Relaxed structures: Pb6S3SeTe2

A uniaxial stress strained Pb6S3SeTe2 along [100]. Positive strain is tensile. Indices refer to the conventional cell of the ordered crystal (C2/m). The atoms and the rest of the lattice relaxed, so that the only stress is the imposed one.

Pb6S3SeTe2 (C2/m), relaxed in PBE:
{"group": "C2/m", "cell": {"a": 14.606, "b": 4.402, "c": 12.465, "beta": 115.24}, "sites": [["Pb", "4i", 0.0132, 0.5, 0.2559], ["Pb", "4i", 0.1544, 0, 0.0874], ["Pb", "4i", 0.1686, 0, 0.5759], ["S", "2b", 0, 0.5, 0], ["S", "4i", 0.1722, 0, 0.3378], ["Se", "2d", 0, 0.5, 0.5], ["Te", "4i", 0.1648, 0, 0.8336]]}

Pb6S3SeTe2 (C2/m), -1.6% uniaxial strain along [100], relaxed in PBE:
{"group": "C2/m", "cell": {"a": 14.371, "b": 4.431, "c": 12.457, "beta": 114.64}, "sites": [["Pb", "4i", 0.0136, 0.5, 0.2559], ["Pb", "4i", 0.1543, 0, 0.0873], ["Pb", "4i", 0.1686, 0, 0.5756], ["S", "2b", 0, 0.5, 0], ["S", "4i", 0.1723, 0, 0.3382], ["Se", "2d", 0, 0.5, 0.5], ["Te", "4i", 0.1647, 0, 0.8337]]}

Pb6S3SeTe2 (C2/m), -0.8% uniaxial strain along [100], relaxed in PBE:
{"group": "C2/m", "cell": {"a": 14.488, "b": 4.416, "c": 12.461, "beta": 114.94}, "sites": [["Pb", "4i", 0.0134, 0.5, 0.2559], ["Pb", "4i", 0.1544, 0, 0.0873], ["Pb", "4i", 0.1686, 0, 0.5757], ["S", "2b", 0, 0.5, 0], ["S", "4i", 0.1723, 0, 0.338], ["Se", "2d", 0, 0.5, 0.5], ["Te", "4i", 0.1647, 0, 0.8337]]}

Pb6S3SeTe2 (C2/m), +0.8% uniaxial strain along [100], relaxed in PBE:
{"group": "C2/m", "cell": {"a": 14.722, "b": 4.388, "c": 12.47, "beta": 115.52}, "sites": [["Pb", "4i", 0.0129, 0.5, 0.256], ["Pb", "4i", 0.1545, 0, 0.0875], ["Pb", "4i", 0.1686, 0, 0.5761], ["S", "2b", 0, 0.5, 0], ["S", "4i", 0.1722, 0, 0.3375], ["Se", "2d", 0, 0.5, 0.5], ["Te", "4i", 0.1648, 0, 0.8336]]}

Pb6S3SeTe2 (C2/m), +1.6% uniaxial strain along [100], relaxed in PBE:
{"group": "C2/m", "cell": {"a": 14.839, "b": 4.374, "c": 12.475, "beta": 115.8}, "sites": [["Pb", "4i", 0.0126, 0.5, 0.256], ["Pb", "4i", 0.1545, 0, 0.0876], ["Pb", "4i", 0.1687, 0, 0.5762], ["S", "2b", 0, 0.5, 0], ["S", "4i", 0.1721, 0, 0.3374], ["Se", "2d", 0, 0.5, 0.5], ["Te", "4i", 0.1648, 0, 0.8336]]}

Pb6S3SeTe2 (C2/m), +1.6% uniaxial strain along [100], other dimensions held, relaxed in PBE:
{"group": "C2/m", "cell": {"a": 14.839, "b": 4.402, "c": 12.502, "beta": 115.59}, "sites": [["Pb", "4i", 0.0123, 0.5, 0.2559], ["Pb", "4i", 0.1544, 0, 0.0876], ["Pb", "4i", 0.1688, 0, 0.576], ["S", "2b", 0, 0.5, 0], ["S", "4i", 0.172, 0, 0.3374], ["Se", "2d", 0, 0.5, 0.5], ["Te", "4i", 0.1649, 0, 0.8336]]}
